Relaxed structures: W5Ta

Biaxial strain was applied to W5Ta in the (001) plane. Positive strain is tensile. The atoms and the rest of the lattice relaxed, so that the only stress is the imposed one.

W5Ta (P4/mmm), relaxed in SG4 (VASP):
{"group": "P4/mmm", "cell": {"a": 3.172, "c": 9.554}, "sites": [["Ta", "1d", 0.5, 0.5, 0.5], ["W", "1a", 0, 0, 0], ["W", "2g", 0, 0, 0.3288], ["W", "2h", 0.5, 0.5, 0.1653]]}

W5Ta (P4/mmm), relaxed in SCAN (VASP):
{"group": "P4/mmm", "cell": {"a": 3.155, "c": 9.506}, "sites": [["Ta", "1d", 0.5, 0.5, 0.5], ["W", "1a", 0, 0, 0], ["W", "2g", 0, 0, 0.3278], ["W", "2h", 0.5, 0.5, 0.1652]]}

W5Ta (P4/mmm), -2% biaxial strain in the (001) plane, relaxed in r2SCAN (VASP):
{"group": "P4/mmm", "cell": {"a": 3.123, "c": 9.769}, "sites": [["Ta", "1d", 0.5, 0.5, 0.5], ["W", "1a", 0, 0, 0], ["W", "2g", 0, 0, 0.3279], ["W", "2h", 0.5, 0.5, 0.1651]]}

W5Ta (P4/mmm), -2% biaxial strain in the (001) plane, relaxed in PBEsol (GPAW):
{"group": "P4/mmm", "cell": {"a": 3.105, "c": 9.705}, "sites": [["Ta", "1d", 0.5, 0.5, 0.5], ["W", "1a", 0, 0, 0], ["W", "2g", 0, 0, 0.3283], ["W", "2h", 0.5, 0.5, 0.1651]]}

W5Ta (P4/mmm), -2% biaxial strain in the (001) plane, relaxed in SG4 (VASP):
{"group": "P4/mmm", "cell": {"a": 3.109, "c": 9.721}, "sites": [["Ta", "1d", 0.5, 0.5, 0.5], ["W", "1a", 0, 0, 0], ["W", "2g", 0, 0, 0.3283], ["W", "2h", 0.5, 0.5, 0.1651]]}

W5Ta (P4/mmm), -1% biaxial strain in the (001) plane, relaxed in r2SCAN (VASP):
{"group": "P4/mmm", "cell": {"a": 3.155, "c": 9.686}, "sites": [["Ta", "1d", 0.5, 0.5, 0.5], ["W", "1a", 0, 0, 0], ["W", "2g", 0, 0, 0.3281], ["W", "2h", 0.5, 0.5, 0.1652]]}

W5Ta (P4/mmm), -1% biaxial strain in the (001) plane, relaxed in PBEsol (GPAW):
{"group": "P4/mmm", "cell": {"a": 3.137, "c": 9.623}, "sites": [["Ta", "1d", 0.5, 0.5, 0.5], ["W", "1a", 0, 0, 0], ["W", "2g", 0, 0, 0.3285], ["W", "2h", 0.5, 0.5, 0.1652]]}

W5Ta (P4/mmm), -1% biaxial strain in the (001) plane, relaxed in SG4 (VASP):
{"group": "P4/mmm", "cell": {"a": 3.141, "c": 9.636}, "sites": [["Ta", "1d", 0.5, 0.5, 0.5], ["W", "1a", 0, 0, 0], ["W", "2g", 0, 0, 0.3286], ["W", "2h", 0.5, 0.5, 0.1652]]}

W5Ta (P4/mmm), +1% biaxial strain in the (001) plane, relaxed in r2SCAN (VASP):
{"group": "P4/mmm", "cell": {"a": 3.219, "c": 9.524}, "sites": [["Ta", "1d", 0.5, 0.5, 0.5], ["W", "1a", 0, 0, 0], ["W", "2g", 0, 0, 0.3286], ["W", "2h", 0.5, 0.5, 0.1654]]}

W5Ta (P4/mmm), +1% biaxial strain in the (001) plane, relaxed in PBEsol (GPAW):
{"group": "P4/mmm", "cell": {"a": 3.2, "c": 9.464}, "sites": [["Ta", "1d", 0.5, 0.5, 0.5], ["W", "1a", 0, 0, 0], ["W", "2g", 0, 0, 0.3289], ["W", "2h", 0.5, 0.5, 0.1654]]}

W5Ta (P4/mmm), +1% biaxial strain in the (001) plane, relaxed in SG4 (VASP):
{"group": "P4/mmm", "cell": {"a": 3.204, "c": 9.473}, "sites": [["Ta", "1d", 0.5, 0.5, 0.5], ["W", "1a", 0, 0, 0], ["W", "2g", 0, 0, 0.3289], ["W", "2h", 0.5, 0.5, 0.1654]]}

W5Ta (P4/mmm), +2% biaxial strain in the (001) plane, relaxed in r2SCAN (VASP):
{"group": "P4/mmm", "cell": {"a": 3.251, "c": 9.449}, "sites": [["Ta", "1d", 0.5, 0.5, 0.5], ["W", "1a", 0, 0, 0], ["W", "2g", 0, 0, 0.3288], ["W", "2h", 0.5, 0.5, 0.1655]]}

W5Ta (P4/mmm), +2% biaxial strain in the (001) plane, relaxed in PBEsol (GPAW):
{"group": "P4/mmm", "cell": {"a": 3.232, "c": 9.39}, "sites": [["Ta", "1d", 0.5, 0.5, 0.5], ["W", "1a", 0, 0, 0], ["W", "2g", 0, 0, 0.3291], ["W", "2h", 0.5, 0.5, 0.1655]]}

W5Ta (P4/mmm), +2% biaxial strain in the (001) plane, relaxed in SG4 (VASP):
{"group": "P4/mmm", "cell": {"a": 3.236, "c": 9.398}, "sites": [["Ta", "1d", 0.5, 0.5, 0.5], ["W", "1a", 0, 0, 0], ["W", "2g", 0, 0, 0.3291], ["W", "2h", 0.5, 0.5, 0.1655]]}

W5Ta (P4/mmm), +2% biaxial strain in the (001) plane, relaxed in SCAN (VASP):
{"group": "P4/mmm", "cell": {"a": 3.218, "c": 9.361}, "sites": [["Ta", "1d", 0.5, 0.5, 0.5], ["W", "1a", 0, 0, 0], ["W", "2g", 0, 0, 0.3282], ["W", "2h", 0.5, 0.5, 0.1655]]}

W5Ta (P4/mmm), +2% biaxial strain in the (001) plane, other dimensions held, relaxed in r2SCAN (VASP):
{"group": "P4/mmm", "cell": {"a": 3.251, "c": 9.605}, "sites": [["Ta", "1d", 0.5, 0.5, 0.5], ["W", "1a", 0, 0, 0], ["W", "2g", 0, 0, 0.3282], ["W", "2h", 0.5, 0.5, 0.1653]]}

W5Ta (P4/mmm), +2% biaxial strain in the (001) plane, other dimensions held, relaxed in PBEsol (GPAW):
{"group": "P4/mmm", "cell": {"a": 3.232, "c": 9.543}, "sites": [["Ta", "1d", 0.5, 0.5, 0.5], ["W", "1a", 0, 0, 0], ["W", "2g", 0, 0, 0.3286], ["W", "2h", 0.5, 0.5, 0.1653]]}

W5Ta (P4/mmm), +2% biaxial strain in the (001) plane, other dimensions held, relaxed in SG4 (VASP):
{"group": "P4/mmm", "cell": {"a": 3.236, "c": 9.554}, "sites": [["Ta", "1d", 0.5, 0.5, 0.5], ["W", "1a", 0, 0, 0], ["W", "2g", 0, 0, 0.3286], ["W", "2h", 0.5, 0.5, 0.1653]]}
